Relaxed structures: La2Pt3SnSi4

In La2Pt3SnSi4, one Si atom in 12 (site 2 of 3) was replaced by Ga or Pb. All runs used one cell of 30 atoms, in which the atoms and the lattice relaxed.

La2Pt3SnSi4 (C222), relaxed in r2SCAN (VASP):
{"group": "C222", "cell": {"a": 6.119, "b": 6.141, "c": 10.192}, "sites": [["La", "4k", 0.25, 0.25, 0.2623], ["Pt", "2a", 0, 0, 0], ["Pt", "4k", 0.25, 0.25, 0.6139], ["Si", "2c", 0, 0.5, 0.5], ["Si", "2d", 0, 0, 0.5], ["Si", "4k", 0.25, 0.25, 0.8499], ["Sn", "2b", 0, 0.5, 0]]}

La2Pt3SnSi4 (C222), relaxed in PBEsol (VASP):
{"group": "C222", "cell": {"a": 6.076, "b": 6.094, "c": 10.121}, "sites": [["La", "4k", 0.25, 0.25, 0.2617], ["Pt", "2a", 0, 0, 0], ["Pt", "4k", 0.25, 0.25, 0.6141], ["Si", "2c", 0, 0.5, 0.5], ["Si", "2d", 0, 0, 0.5], ["Si", "4k", 0.25, 0.25, 0.8495], ["Sn", "2b", 0, 0.5, 0]]}

Ga substituting for Si (site 2 of 3) in La2Pt3SnSi4 (C222), 1 in 12, relaxed in r2SCAN (VASP):
{"group": "C222", "cell": {"a": 6.15, "b": 18.383, "c": 10.217}, "sites": [["Ga", "2d", 0, 0, 0.5], ["La", "4k", 0.25, 0.25, 0.2618], ["La", "8l", 0.2496, 0.0834, 0.7386], ["Pt", "2a", 0, 0, 0], ["Pt", "4g", 0, 0.3331, 0], ["Pt", "4k", 0.25, 0.25, 0.614], ["Pt", "8l", 0.2429, 0.4145, 0.3821], ["Si", "2c", 0, 0.5, 0.5], ["Si", "4h", 0, 0.1655, 0.5], ["Si", "4h", 0, 0.3323, 0.5], ["Si", "4k", 0.25, 0.25, 0.8492], ["Si", "8l", 0.2498, 0.0833, 0.149], ["Sn", "2b", 0, 0.5, 0], ["Sn", "4g", 0, 0.1673, 0]]}

Ga substituting for Si (site 2 of 3) in La2Pt3SnSi4 (C222), 1 in 12, relaxed in PBEsol (VASP):
{"group": "C222", "cell": {"a": 6.1, "b": 18.255, "c": 10.151}, "sites": [["Ga", "2d", 0, 0, 0.5], ["La", "4k", 0.25, 0.25, 0.2612], ["La", "8l", 0.2491, 0.0834, 0.7394], ["Pt", "2a", 0, 0, 0], ["Pt", "4g", 0, 0.3331, 0], ["Pt", "4k", 0.25, 0.25, 0.6142], ["Pt", "8l", 0.2429, 0.4145, 0.382], ["Si", "2c", 0, 0.5, 0.5], ["Si", "4h", 0, 0.1655, 0.5], ["Si", "4h", 0, 0.3323, 0.5], ["Si", "4k", 0.25, 0.25, 0.8487], ["Si", "8l", 0.2499, 0.0834, 0.1493], ["Sn", "2b", 0, 0.5, 0], ["Sn", "4g", 0, 0.1673, 0]]}

Pb substituting for Si (site 2 of 3) in La2Pt3SnSi4 (C222), 1 in 12, relaxed in r2SCAN (VASP):
{"group": "C222", "cell": {"a": 6.206, "b": 18.594, "c": 10.226}, "sites": [["La", "4k", 0.25, 0.25, 0.2583], ["La", "8l", 0.2472, 0.415, 0.743], ["Pb", "2d", 0, 0, 0.5], ["Pt", "2a", 0, 0, 0], ["Pt", "4g", 0, 0.3329, 0], ["Pt", "4k", 0.25, 0.25, 0.6159], ["Pt", "8l", 0.2315, 0.4095, 0.3781], ["Si", "2c", 0, 0.5, 0.5], ["Si", "4h", 0, 0.169, 0.5], ["Si", "4h", 0, 0.329, 0.5], ["Si", "4k", 0.25, 0.25, 0.8511], ["Si", "8l", 0.2497, 0.0839, 0.1452], ["Sn", "2b", 0, 0.5, 0], ["Sn", "4g", 0, 0.1682, 0]]}

Pb substituting for Si (site 2 of 3) in La2Pt3SnSi4 (C222), 1 in 12, relaxed in PBEsol (VASP):
{"group": "C222", "cell": {"a": 6.159, "b": 18.46, "c": 10.151}, "sites": [["La", "4k", 0.25, 0.25, 0.2583], ["La", "8l", 0.2475, 0.4151, 0.7437], ["Pb", "2d", 0, 0, 0.5], ["Pt", "2a", 0, 0, 0], ["Pt", "4g", 0, 0.3329, 0], ["Pt", "4k", 0.25, 0.25, 0.616], ["Pt", "8l", 0.2316, 0.4097, 0.3779], ["Si", "2c", 0, 0.5, 0.5], ["Si", "4h", 0, 0.1685, 0.5], ["Si", "4h", 0, 0.3291, 0.5], ["Si", "4k", 0.25, 0.25, 0.8506], ["Si", "8l", 0.2492, 0.0838, 0.1453], ["Sn", "2b", 0, 0.5, 0], ["Sn", "4g", 0, 0.1684, 0]]}
